Tetragonal AgGaSnS4 from first principles

The starting structure is a calculated one, made by putting other elements into a structure from the Materials Project or the Crystallography Open Database and relaxing it with the learned potential PET-OMat.

Method
r2SCAN: meta-GGA DFT (our DFT code), gave the structure
HSE06: hybrid DFT (our DFT code), at the r2SCAN geometry
PBEsol: plane-wave DFT (our DFT code), relaxed for itself
PET-OMAD-S: machine-learned potential, relaxed for itself

Computing times, on virtual CPUs of a shared AMD EPYC server
Method | k-points | One run
r2SCAN (our DFT code) | 6×6×6 | 60 s on 1 CPU
PBEsol (our DFT code) | 6×6×6 | 39 s on 1 CPU
r2SCAN+SOC (our DFT code) | 6×6×6 | 2.1 min on 1 CPU
mBEEF (VASP) | 6×6×6 | not given
RS-DDH (our DFT code) | 4×4×4 | 51 s on 2 CPUs
HSE06 (our DFT code) | 3×3×3 | 50 s on 1 CPU
PET-OMAD-S | n/a | under 1 s on 1 CPU
One run is the wall time to compute the 7-atom cell from scratch, at fixed geometry with those k-points, plus any analysis of its bands, orbitals and charges, which differs between methods. One run of RS-DDH (our DFT code) leaves out the run for its permittivity. Semilocal runs correct the energies, forces and stresses of HSE06 (our DFT code) for a coarse k-mesh, and a single run's time leaves them out.

The formation energy's elemental references include the S8 molecule. The HSE06 k-mesh is coarse, which can put its gap about 0.05 eV off.

Structure
The crystal is tetragonal (I-4). Its primitive cell in fractional coordinates:
a, b, c = 6.531, 6.531, 6.531 Å; α, β, γ = 127.52°, 127.52°, 77.4°
S 0.1281 0.6078 0.0139
S 0.3922 0.4062 0.5203
S 0.5938 0.1142 0.9861
S 0.8858 0.8719 0.4797
Ga 0.25 0.75 0.5
Ag 0 0 0
Sn 0.5 0.5 0

Ga has 4 S at 2.29 Å; Ag has 4 S at 2.55 Å; Sn has 4 S at 2.42 Å.

Stability
At 0 K, r2SCAN finds no imaginary vibration at the zone centre.

Properties
Property | r2SCAN | HSE06 | PBEsol | PET-OMAD-S
Band gap (eV) | 1.87 | 2.60 | 1.35 | n/a
Formation energy (eV/atom) | −0.570 | n/a | −0.458 | −0.453
Volume per atom (Å³) | 24.28 | n/a | 23.28 | 23.26
Mean static permittivity | 9.0 | n/a | 10.3 | n/a
Bulk modulus (GPa) | n/a | n/a | 34 | 34
Harmonic-mean electron mass (m_e) | 0.253 | 0.258 | 0.203 | n/a
Harmonic-mean hole mass (m_e) | 1.80 | n/a | 0.41 | n/a

In r2SCAN the valence edge is mainly S p and Ag d.